Computed properties of Ga4Te5S (P1)

Ga4Te5S was modelled from Ga2S3 (Cc) by replacing 83.3% of the S by Te in an ordered pattern.

How was it computed?
Structure relaxed by PBE in our DFT code. Also run on that structure: LDA (GPAW). Relaxed separately: the machine-learned potential PET-OMAD-S.

Computing times, on virtual CPUs of a shared Intel Xeon (Granite Rapids) server
Method | k-points | One run
PBE (our DFT code) | 4×4×4 | 4.4 min on 1 CPU
LDA (GPAW) | 4×4×4 | not given
PET-OMAD-S | n/a | under 1 s on 1 CPU
One run is the wall time to compute the 10-atom cell from scratch, at fixed geometry with those k-points, plus any analysis of its bands, orbitals and charges, which differs between methods.

Spin-orbit coupling is left out of the properties listed below, though the crystal holds Te. The formation energy's elemental references include the S8 molecule.

What does the calculation predict?
Property | PBE | PET-OMAD-S | LDA
Band gap (eV) | 0.54 | n/a | 0.41
Formation energy (eV/atom) | −0.354 | −0.317 | n/a
Volume per atom (Å³) | 31.66 | 29.21 | n/a
Bulk modulus (GPa) | 21 | 27 | n/a

In PBE the gap is nearly direct; the valence edge is mainly Te p; the conduction edge is mainly Te p and Ga s.

What is known of its stability?
At 0 K, PBE finds no imaginary vibration at the zone centre. Its PBE energy of mixing from Ga2S3 and Ga2Te3 in the Cc structure is +22 meV/atom.

Where are the atoms?
{"space_group": "P1 (No. 1)", "abc_angstrom": [7.263, 7.343, 7.866], "angles": [64.63, 63.48, 61.24], "sites": [["Te", "1a", 0.5495, 0.7575, 0.5118], ["S", "1a", 0.7329, 0.6007, 0.996], ["Te", "1a", 0.2283, 0.4033, 0.5217], ["Te", "1a", 0.4134, 0.2311, 0.027], ["Te", "1a", 0.1111, 0.9044, 0.9584], ["Te", "1a", 0.9153, 0.092, 0.4647], ["Ga", "1a", 0.8519, 0.7286, 0.6412], ["Ga", "1a", 0.7392, 0.8447, 0.1172], ["Ga", "1a", 0.5533, 0.3561, 0.6345], ["Ga", "1a", 0.3832, 0.5594, 0.1254]]}